Relaxed structures: HfZrBiSb

In HfZrBiSb, one Sb atom in 8 (next to 6 Zr) was replaced by Ge or Sn. All runs used one cell of 32 atoms, in which the atoms and the lattice relaxed.

HfZrBiSb (P-3m1), relaxed in PBEsol (VASP):
{"group": "P-3m1", "cell": {"a": 4.106, "c": 13.514}, "sites": [["Bi", "2d", "1/3", "2/3", 0.2476], ["Hf", "2d", "1/3", "2/3", 0.8869], ["Sb", "1a", 0, 0, 0], ["Sb", "1b", 0, 0, 0.5], ["Zr", "2d", "1/3", "2/3", 0.6139]]}

HfZrBiSb (P-3m1), relaxed in BEEF-vdW (VASP):
{"group": "P-3m1", "cell": {"a": 4.183, "c": 13.656}, "sites": [["Bi", "2d", "1/3", "2/3", 0.2475], ["Hf", "2d", "1/3", "2/3", 0.8875], ["Sb", "1a", 0, 0, 0], ["Sb", "1b", 0, 0, 0.5], ["Zr", "2d", "1/3", "2/3", 0.613]]}

HfZrBiSb (P-3m1), relaxed in LDA+SOC (our DFT code):
{"group": "P-3m1", "cell": {"a": 4.073, "c": 13.391}, "sites": [["Bi", "2d", "1/3", "2/3", 0.2474], ["Hf", "2d", "1/3", "2/3", 0.8873], ["Sb", "1a", 0, 0, 0], ["Sb", "1b", 0, 0, 0.5], ["Zr", "2d", "1/3", "2/3", 0.614]]}

HfZrBiSb (P-3m1), relaxed in HSE06 (our DFT code):
{"group": "P-3m1", "cell": {"a": 4.131, "c": 13.588}, "sites": [["Bi", "2d", "1/3", "2/3", 0.2485], ["Hf", "2d", "1/3", "2/3", 0.8863], ["Sb", "1a", 0, 0, 0], ["Sb", "1b", 0, 0, 0.5], ["Zr", "2d", "1/3", "2/3", 0.613]]}

Ge substituting for Sb (next to 6 Zr) in HfZrBiSb (P-3m1), 1 in 8, relaxed in r2SCAN (our DFT code):
{"group": "P-3m1", "cell": {"a": 8.273, "c": 13.585}, "sites": [["Bi", "2d", "1/3", "2/3", 0.256], ["Bi", "6i", 0.1666, 0.3332, 0.7529], ["Ge", "1b", 0, 0, 0.5], ["Hf", "2d", "1/3", "2/3", 0.8862], ["Hf", "6i", 0.17, 0.34, 0.1158], ["Sb", "1a", 0, 0, 0], ["Sb", "3e", 0, 0.5, 0], ["Sb", "3f", 0, 0.5, 0.5], ["Zr", "2d", "1/3", "2/3", 0.6144], ["Zr", "6i", 0.154, 0.3079, 0.3908]]}

Ge substituting for Sb (next to 6 Zr) in HfZrBiSb (P-3m1), 1 in 8, relaxed in PBEsol (VASP):
{"group": "P-3m1", "cell": {"a": 8.169, "c": 13.509}, "sites": [["Bi", "2d", "1/3", "2/3", 0.2569], ["Bi", "6i", 0.1666, 0.3332, 0.7525], ["Ge", "1b", 0, 0, 0.5], ["Hf", "2d", "1/3", "2/3", 0.8862], ["Hf", "6i", 0.17, 0.34, 0.1156], ["Sb", "1a", 0, 0, 0], ["Sb", "3e", 0, 0.5, 0], ["Sb", "3f", 0, 0.5, 0.5], ["Zr", "2d", "1/3", "2/3", 0.6142], ["Zr", "6i", 0.1547, 0.3095, 0.3906]]}

Ge substituting for Sb (next to 6 Zr) in HfZrBiSb (P-3m1), 1 in 8, relaxed in BEEF-vdW (VASP):
{"group": "P-3m1", "cell": {"a": 8.319, "c": 13.663}, "sites": [["Bi", "2d", "1/3", "2/3", 0.2573], ["Bi", "6i", 0.1666, 0.3331, 0.7527], ["Ge", "1b", 0, 0, 0.5], ["Hf", "2d", "1/3", "2/3", 0.8868], ["Hf", "6i", 0.1705, 0.3409, 0.1152], ["Sb", "1a", 0, 0, 0], ["Sb", "3e", 0, 0.5, 0], ["Sb", "3f", 0, 0.5, 0.5], ["Zr", "2d", "1/3", "2/3", 0.6137], ["Zr", "6i", 0.1538, 0.3076, 0.3915]]}

Ge substituting for Sb (next to 6 Zr) in HfZrBiSb (P-3m1), 1 in 8, relaxed in LDA+SOC (our DFT code):
{"group": "P-3m1", "cell": {"a": 8.099, "c": 13.392}, "sites": [["Bi", "2d", "1/3", "2/3", 0.2565], ["Bi", "6i", 0.1666, 0.3331, 0.7527], ["Ge", "1b", 0, 0, 0.5], ["Hf", "2d", "1/3", "2/3", 0.8867], ["Hf", "6i", 0.1698, 0.3396, 0.1151], ["Sb", "1a", 0, 0, 0], ["Sb", "3e", 0, 0.5, 0], ["Sb", "3f", 0, 0.5, 0.5], ["Zr", "2d", "1/3", "2/3", 0.6144], ["Zr", "6i", 0.155, 0.3099, 0.3905]]}

Ge substituting for Sb (next to 6 Zr) in HfZrBiSb (P-3m1), 1 in 8, relaxed in HSE06 (our DFT code):
{"group": "P-3m1", "cell": {"a": 8.226, "c": 13.573}, "sites": [["Bi", "2d", "1/3", "2/3", 0.2577], ["Bi", "6i", 0.1667, 0.3334, 0.7518], ["Ge", "1b", 0, 0, 0.5], ["Hf", "2d", "1/3", "2/3", 0.8859], ["Hf", "6i", 0.1702, 0.3403, 0.1163], ["Sb", "1a", 0, 0, 0], ["Sb", "3e", 0, 0.5, 0], ["Sb", "3f", 0, 0.5, 0.5], ["Zr", "2d", "1/3", "2/3", 0.6139], ["Zr", "6i", 0.1537, 0.3074, 0.3914]]}

Sn substituting for Sb (next to 6 Zr) in HfZrBiSb (P-3m1), 1 in 8, relaxed in r2SCAN (our DFT code):
{"group": "P-3m1", "cell": {"a": 8.307, "c": 13.626}, "sites": [["Bi", "2d", "1/3", "2/3", 0.247], ["Bi", "6i", 0.1666, 0.3331, 0.7529], ["Hf", "2d", "1/3", "2/3", 0.8868], ["Hf", "6i", 0.1665, 0.3331, 0.1131], ["Sb", "1a", 0, 0, 0], ["Sb", "3e", 0, 0.5, 0], ["Sb", "3f", 0, 0.5, 0.5], ["Sn", "1b", 0, 0, 0.5], ["Zr", "2d", "1/3", "2/3", 0.6146], ["Zr", "6i", 0.1668, 0.3336, 0.3849]]}

Sn substituting for Sb (next to 6 Zr) in HfZrBiSb (P-3m1), 1 in 8, relaxed in PBEsol (VASP):
{"group": "P-3m1", "cell": {"a": 8.201, "c": 13.554}, "sites": [["Bi", "2d", "1/3", "2/3", 0.2472], ["Bi", "6i", 0.1665, 0.3331, 0.7525], ["Hf", "2d", "1/3", "2/3", 0.8868], ["Hf", "6i", 0.1665, 0.3329, 0.1131], ["Sb", "1a", 0, 0, 0], ["Sb", "3e", 0, 0.5, 0], ["Sb", "3f", 0, 0.5, 0.5], ["Sn", "1b", 0, 0, 0.5], ["Zr", "2d", "1/3", "2/3", 0.6145], ["Zr", "6i", 0.167, 0.3341, 0.3849]]}

Sn substituting for Sb (next to 6 Zr) in HfZrBiSb (P-3m1), 1 in 8, relaxed in BEEF-vdW (VASP):
{"group": "P-3m1", "cell": {"a": 8.357, "c": 13.696}, "sites": [["Bi", "2d", "1/3", "2/3", 0.2469], ["Bi", "6i", 0.1666, 0.3331, 0.7525], ["Hf", "2d", "1/3", "2/3", 0.8873], ["Hf", "6i", 0.1663, 0.3327, 0.1125], ["Sb", "1a", 0, 0, 0], ["Sb", "3e", 0, 0.5, 0], ["Sb", "3f", 0, 0.5, 0.5], ["Sn", "1b", 0, 0, 0.5], ["Zr", "2d", "1/3", "2/3", 0.6138], ["Zr", "6i", 0.1672, 0.3345, 0.3855]]}

Sn substituting for Sb (next to 6 Zr) in HfZrBiSb (P-3m1), 1 in 8, relaxed in LDA+SOC (our DFT code):
{"group": "P-3m1", "cell": {"a": 8.131, "c": 13.439}, "sites": [["Bi", "2d", "1/3", "2/3", 0.2471], ["Bi", "6i", 0.1665, 0.3331, 0.7527], ["Hf", "2d", "1/3", "2/3", 0.8872], ["Hf", "6i", 0.1665, 0.333, 0.1127], ["Sb", "1a", 0, 0, 0], ["Sb", "3e", 0, 0.5, 0], ["Sb", "3f", 0, 0.5, 0.5], ["Sn", "1b", 0, 0, 0.5], ["Zr", "2d", "1/3", "2/3", 0.6147], ["Zr", "6i", 0.1669, 0.3339, 0.3849]]}

Sn substituting for Sb (next to 6 Zr) in HfZrBiSb (P-3m1), 1 in 8, relaxed in HSE06 (our DFT code):
{"group": "P-3m1", "cell": {"a": 8.252, "c": 13.63}, "sites": [["Bi", "2d", "1/3", "2/3", 0.248], ["Bi", "6i", 0.1666, 0.3332, 0.7517], ["Hf", "2d", "1/3", "2/3", 0.8864], ["Hf", "6i", 0.1664, 0.3329, 0.1135], ["Sb", "1a", 0, 0, 0], ["Sb", "3e", 0, 0.5, 0], ["Sb", "3f", 0, 0.5, 0.5], ["Sn", "1b", 0, 0, 0.5], ["Zr", "2d", "1/3", "2/3", 0.614], ["Zr", "6i", 0.167, 0.334, 0.3855]]}
